Gd3AlGe (Pm-3m)

Gd3AlGe was derived from Gd3AlC (Pm-3m) by replacing C by Ge.

We optimised the atoms and lattice with plane-wave PBE in VASP, keeping the symmetry. For comparison we relaxed it with the machine-learned potential PET-OMat-S.

Computing times, on virtual CPUs of a shared server
Method | k-points | One run
PBE (VASP) | 8×8×8 | 3.3 min on 16 CPUs
PET-OMat-S | n/a | under 1 s on 1 CPU
One run is the wall time to compute the 5-atom cell from scratch, at fixed geometry with those k-points, plus any analysis of its bands, orbitals and charges, which differs between methods.

A machine-learned potential finds that this structure, once disturbed, distorts and gains at least 434 meV per atom. The density of states is a broadened average over interpolated bands, and can be 20% or more from the value at the Fermi level itself. The orbitals' densities at the program's own Fermi level add up to more than the PBE density of states. Two such values in three are over 10% too low, and some by half. PBE: Without U the 4f levels lie too near the Fermi level. The spins were started parallel, and another order may lie lower.

data_Gd3AlGe
_symmetry_space_group_name_H-M 'Pm-3m'
_symmetry_Int_Tables_number 221
_cell_length_a 5.457
_cell_length_b 5.457
_cell_length_c 5.457
_cell_angle_alpha 90
_cell_angle_beta 90
_cell_angle_gamma 90
loop_
_atom_site_label
_atom_site_fract_x
_atom_site_fract_y
_atom_site_fract_z
Ge1 0.5 0.5 0.5
Al1 0 0 0
Gd1 0 0.5 0.5

Formation energy (eV/atom): PBE gives −0.117, PET-OMat-S gives −0.048
Spin moment per atom (μB): PBE gives 4.29
Volume per atom (Å³): PBE gives 32.49, PET-OMat-S gives 31.76
Bulk modulus (GPa): PET-OMat-S gives 56
Density of states at E_F (states/eV per atom): PBE gives 0.81

It has no band gap in PBE, and the states at the Fermi level are mainly Gd f and Gd d. All-electron PBE in the program Elk disagrees on the density of states at E_F, giving 1.08 states/eV per atom.

At 0 K, PET-OMat-S finds it unstable, with imaginary vibration in a supercell of 40 atoms (down to 41i cm⁻¹).